Computed properties of Sn7C7Si2 (P3m1)

Sn7C7Si2 was derived from Sn7Ge7Si2 (P3m1; itself made from Ge by substitution) by replacing Ge by C.

Structure relaxed by r2SCAN in the program VASP. Relaxed separately: PBEsol (VASP) and the machine-learned potential SevenNet-l3i5.

Computing times, on virtual CPUs of a shared Intel Xeon server
Method | k-points | One run
r2SCAN (VASP) | 11×11×2 | not given
r2SCAN (GPAW) | 11×11×2 | 4.3 min on 8 CPUs
PBEsol (VASP) | 11×11×2 | not given
r2SCAN-L (VASP) | 11×11×2 | not given
MS1 (VASP) | 11×11×2 | not given
HSE06 (VASP) | 6×6×1 | not given
SevenNet-l3i5 | n/a | under 1 s on 1 CPU
One run is the wall time to compute the 16-atom cell from scratch, at fixed geometry with those k-points, plus any analysis of its bands, orbitals and charges, which differs between methods.

A machine-learned potential finds that this structure, once disturbed, distorts and gains at least 213 meV per atom. The formation energy's elemental references include diamond-cubic C. The density of states is a broadened average over interpolated bands, and can be 20% or more from the value at the Fermi level itself.

The crystal is trigonal (P3m1). Its primitive cell in POSCAR format:
Sn7C7Si2
1.0
3.6061 0 0
-1.803 3.123 0
0 0 24.506
Si C Sn
2 7 7
Direct
0 0 0.3894
0.3333 0.6667 0.984
0.3333 0.6667 0.298
0.3333 0.6667 0.0593
0.6667 0.3333 0.1793
0 0 0.3137
0.3333 0.6667 0.783
0.6667 0.3333 0.6597
0.6667 0.3333 0.5942
0.3333 0.6667 0.2102
0.3333 0.6667 0.4451
0.6667 0.3333 0.0913
0.3333 0.6667 0.6931
0.3333 0.6667 0.5594
0 0 0.8122
0 0 0.9282

At 0 K, SevenNet-l3i5 finds it unstable, with imaginary vibration at the zone centre (down to 572i cm⁻¹). In r2SCAN it is unstable against its elements.

Method | Formation energy (eV/atom) | Volume per atom (Å³) | Density of states within 0.4 eV of E_F (states/eV per atom)
r2SCAN | 1.043 | 17.25 | 0.22
PBEsol | 1.039 | 16.93 | 0.26
SevenNet-l3i5 | 0.956 | 17.66 | n/a

It has no band gap in r2SCAN.